Relaxed structures: CaMnBi2

Biaxial strain was applied to CaMnBi2 in the (110) plane. Positive strain is tensile. The atoms and the rest of the lattice relaxed, so that the only stress is the imposed one.

CaMnBi2 (P4/nmm), -1% biaxial strain in the (110) plane, spin-polarized, relaxed in PBEsol (VASP):
{"group": "Cmme", "cell": {"a": 6.227, "b": 6.316, "c": 10.425}, "sites": [["Bi", "4b", 0.25, 0, 0.5], ["Bi", "4g", 0, 0.25, 0.8408], ["Ca", "4g", 0, 0.25, 0.2558], ["Mn", "4a", 0.25, 0, 0]]}

CaMnBi2 (P4/nmm), -2% biaxial strain in the (110) plane, spin-polarized, relaxed in PBEsol (VASP):
{"group": "Cmme", "cell": {"a": 6.164, "b": 6.349, "c": 10.32}, "sites": [["Bi", "4b", 0.25, 0, 0.5], ["Bi", "4g", 0, 0.25, 0.8397], ["Ca", "4g", 0, 0.25, 0.255], ["Mn", "4a", 0.25, 0, 0]]}

CaMnBi2 (P4/nmm), -3% biaxial strain in the (110) plane, spin-polarized, relaxed in PBEsol (VASP):
{"group": "Cmme", "cell": {"a": 6.101, "b": 6.394, "c": 10.215}, "sites": [["Bi", "4b", 0.25, 0, 0.5], ["Bi", "4g", 0, 0.25, 0.8388], ["Ca", "4g", 0, 0.25, 0.2542], ["Mn", "4a", 0.25, 0, 0]]}

CaMnBi2 (P4/nmm), -3% biaxial strain in the (110) plane, other dimensions held, spin-polarized, relaxed in PBEsol (VASP):
{"group": "Cmme", "cell": {"a": 6.101, "b": 6.29, "c": 10.215}, "sites": [["Bi", "4b", 0.25, 0, 0.5], ["Bi", "4g", 0, 0.25, 0.8375], ["Ca", "4g", 0, 0.25, 0.2543], ["Mn", "4a", 0.25, 0, 0]]}
